Crystal record: Cs3Na3As2 (P3m1)

Cs3Na3As2 was derived from Cs3Rb3Bi2 (P3m1) by replacing Rb by Na, then replacing Bi by As.

How was it computed?
We optimised the atoms and lattice with plane-wave HSE06 in VASP, keeping the symmetry. We then ran SCAN (VASP) on the result. For comparison we relaxed it with r2SCAN (VASP) and the machine-learned potential MACE-MPA-0.

Computing times, on virtual CPUs of a shared Intel Xeon server
Method | k-points | One run
HSE06 (VASP) | 4×4×2 | 5.4 min on 16 CPUs
r2SCAN (VASP) | 5×5×2 | 3.5 min on 1 CPU
SCAN (VASP) | 5×5×2 | 5.8 min on 1 CPU
PBE0 (VASP) | 3×3×1 | 2.5 min on 2 CPUs
MACE-MPA-0 | n/a | under 1 s on 1 CPU
One run is the wall time to compute the 8-atom cell from scratch, at fixed geometry with those k-points, plus any analysis of its bands, orbitals and charges, which differs between methods. Semilocal runs correct the energies, forces and stresses of HSE06 (VASP) for a coarse k-mesh, and a single run's time leaves them out.

The HSE06 k-mesh is coarse, which can put its gap about 0.05 eV off.

Where are the atoms?
The crystal is trigonal (P3m1). Its primitive cell in POSCAR format:
Cs3Na3As2
1.0
2.6098 -4.5202 0
2.6098 4.5202 0
0 0 13.4992
Na Cs As
3 3 2
Direct
0.3333 0.6667 0.7833
0.6667 0.3333 0.1583
0.6667 0.3333 0.7104
0 0 0.9997
0 0 0.3076
0.3333 0.6667 0.5266
0 0 0.7014
0.3333 0.6667 0.1666

What is known of its stability?
At 0 K, MACE-MPA-0 finds no imaginary vibration in a supercell of 32 atoms.

What does the calculation predict?
Method | Band gap (eV) | Formation energy (eV/atom) | Volume per atom (Å³) | Bulk modulus (GPa)
HSE06 | 0.20 | −0.364 | 39.81 | n/a
r2SCAN | 0.18 | −0.453 | 38.89 | n/a
MACE-MPA-0 | n/a | −0.324 | 40.59 | 9
SCAN | 0.04 | n/a | n/a | n/a

The HSE06 gap is so narrow that the bands may be crossed or inverted. PBE0 typically makes a semiconductor's gap 0.5 eV too wide. The hybrid PBE0 in the program VASP disagrees on the band gap, giving 0.86 eV.